Relaxed structures: Na6O2BrI

Biaxial strain was applied to Na6O2BrI in the (100) plane. Positive strain is tensile. The atoms and the rest of the lattice relaxed, so that the only stress is the imposed one.

Na6O2BrI (P4/mmm), -0.5% biaxial strain in the (100) plane, relaxed in PBE (GPAW):
{"group": "Pmmm", "cell": {"a": 4.651, "b": 4.689, "c": 9.303}, "sites": [["Br", "1f", 0.5, 0.5, 0], ["I", "1h", 0.5, 0.5, 0.5], ["Na", "1a", 0, 0, 0], ["Na", "1c", 0, 0, 0.5], ["Na", "2r", 0, 0.5, 0.2425], ["Na", "2s", 0.5, 0, 0.2429], ["O", "2q", 0, 0, 0.2464]]}

Na6O2BrI (P4/mmm), +0.5% biaxial strain in the (100) plane, relaxed in PBE (GPAW):
{"group": "Pmmm", "cell": {"a": 4.661, "b": 4.698, "c": 9.397}, "sites": [["Br", "1f", 0.5, 0.5, 0], ["I", "1h", 0.5, 0.5, 0.5], ["Na", "1a", 0, 0, 0], ["Na", "1c", 0, 0, 0.5], ["Na", "2r", 0, 0.5, 0.2424], ["Na", "2s", 0.5, 0, 0.2429], ["O", "2q", 0, 0, 0.2461]]}

Na6O2BrI (P4/mmm), +1% biaxial strain in the (100) plane, relaxed in PBE (GPAW):
{"group": "Pmmm", "cell": {"a": 4.648, "b": 4.721, "c": 9.443}, "sites": [["Br", "1f", 0.5, 0.5, 0], ["I", "1h", 0.5, 0.5, 0.5], ["Na", "1a", 0, 0, 0], ["Na", "1c", 0, 0, 0.5], ["Na", "2r", 0, 0.5, 0.2422], ["Na", "2s", 0.5, 0, 0.2431], ["O", "2q", 0, 0, 0.2459]]}

Na6O2BrI (P4/mmm), +1% biaxial strain in the (100) plane, other dimensions held, relaxed in PBE (GPAW):
{"group": "Pmmm", "cell": {"a": 4.675, "b": 4.721, "c": 9.443}, "sites": [["Br", "1f", 0.5, 0.5, 0], ["I", "1h", 0.5, 0.5, 0.5], ["Na", "1a", 0, 0, 0], ["Na", "1c", 0, 0, 0.5], ["Na", "2r", 0, 0.5, 0.2424], ["Na", "2s", 0.5, 0, 0.2429], ["O", "2q", 0, 0, 0.2459]]}
